In2AlGaSb2As2 (Pc)

In2AlGaSb2As2 was built from InGaPAs (R3m; itself made from GaAs by substitution) by replacing P by Sb, then making a 2 + 2 superlattice of Ga and Al (11-20) planes (on the ordered crystal's own axes).

PBEsol: plane-wave DFT (VASP), gave the structure
PET-OMAD-S: machine-learned potential, relaxed for itself

Computing times, on virtual CPUs of a shared server
Method | k-points | One run
PBEsol (VASP) | 3×3×3 | 4.4 min on 2 CPUs
PET-OMAD-S | n/a | under 1 s on 1 CPU
One run is the wall time to compute the 16-atom cell from scratch, at fixed geometry with those k-points, plus any analysis of its bands, orbitals and charges, which differs between methods.

The crystal is monoclinic (Pc). Its primitive cell in POSCAR format:
In2AlGaSb2As2
1.0
7.4707 0.0092 0
-2.4864 7.0612 0
0 0 8.6623
Sb Al Ga As In
4 2 2 4 4
Direct
0.1133 0.3723 0.9988
0.113 0.3701 0.5008
0.1133 0.8723 0.2512
0.113 0.8701 0.7492
0.9841 0.9953 0.9997
0.9841 0.4953 0.2503
0.9872 0.9958 0.5008
0.9872 0.4958 0.7492
0.6364 0.8787 0.9999
0.6393 0.8792 0.5001
0.6364 0.3787 0.2501
0.6393 0.3792 0.7499
0.5133 0.5041 0.9993
0.5134 0.5045 0.5007
0.5133 0.0041 0.2507
0.5134 0.0045 0.7493

Al has 1 As at 2.45 and 3 Sb at 2.66 to 2.67 Å; In has 3 As at 2.65 and 1 Sb at 2.82 Å; Ga has 1 As at 2.45 and 3 Sb at 2.64 Å.

Property | Method and value
Formation energy (eV/atom) | PBEsol gives −0.165, PET-OMAD-S gives −0.174
Volume per atom (Å³) | PBEsol gives 28.57, PET-OMAD-S gives 28.46
Bulk modulus (GPa) | PET-OMAD-S gives 51

It has no band gap in PBEsol.

At 0 K, PET-OMAD-S finds no imaginary vibration at the zone centre.